Computed properties of Ag2IrRh (P3m1)

This crystal was built from Ru2IrRh (P3m1; itself made from Ru by substitution) by replacing Ru by Ag.

Method
We optimised the atoms and lattice with plane-wave PBEsol, keeping the symmetry. For comparison we relaxed it with the machine-learned potential SevenNet-l3i5.

Computing times, on virtual CPUs of a shared Intel Xeon (Granite Rapids) server
Method | k-points | One run
PBEsol | 15×15×4 | 52 s on 1 CPU
r2SCAN | 15×15×4 | 47 s on 1 CPU
SevenNet-l3i5 | n/a | under 1 s on 1 CPU
One run is the wall time to compute the 4-atom cell from scratch, at fixed geometry with those k-points, plus any analysis of its bands, orbitals and charges, which differs between methods.

The plasma energy is the unscreened one, from the bands' slopes on the Fermi surface, which was sampled on a fine grid of its own, and not on the k-mesh. It is not the plasmon's energy, which is shifted by transitions between bands. Among metals that have been measured, Drude fits to optical data mostly come within 10% of such values for simple and noble metals. They are up to about 40% lower for transition metals and their compounds, and lower still for strongly correlated ones. The mean over directions is a root mean square. Spin-orbit coupling can matter with Ir: in tests on metals with 5d elements, it lowered the plasma energy by 5% typically and 17% at most. The resistivity is only the part that phonons cause in a perfect, ordered crystal, by the Boltzmann equation with harmonic phonons and no thermal expansion. In tests, half of 39 compounds measured 1.2 to 2 times PBEsol's, in part from their defects. A third measured more, carbides often several times as much, and a few somewhat less. Spin-orbit coupling is left out, and can matter with Ir: in tests with Ta, W, Re, Ir and Pt, leaving it out put the resistivity 4 to 36% low. The mean over directions is the inverse of the mean conductivity, and is near a polycrystal's value.

Structure
The crystal is trigonal (P3m1). Its primitive cell in extended XYZ format, in Å:
4
Lattice="2.7459 0 0 -1.3729 2.378 0 0 0 9.2673" pbc="T T T"
Ag 1.373 0.793 1.221
Ag 0 0 8.062
Rh 0 0 3.584
Ir 1.373 0.793 5.667

Properties
Property | PBEsol | SevenNet-l3i5
Formation energy (eV/atom) | 0.173 | 0.097
Volume per atom (Å³) | 15.13 | 16.12
Resistivity from phonons at 300 K (mean over directions), in μΩ cm | 11.4 | n/a
Drude plasma energy (mean over directions), in eV | 5.77 | n/a

It has no band gap in PBEsol, and the states at the Fermi level are mainly Rh d and Ir d.

Stability
At 0 K, PBEsol finds no imaginary vibration in a supercell of 128 atoms. In PBEsol it is unstable against its elements.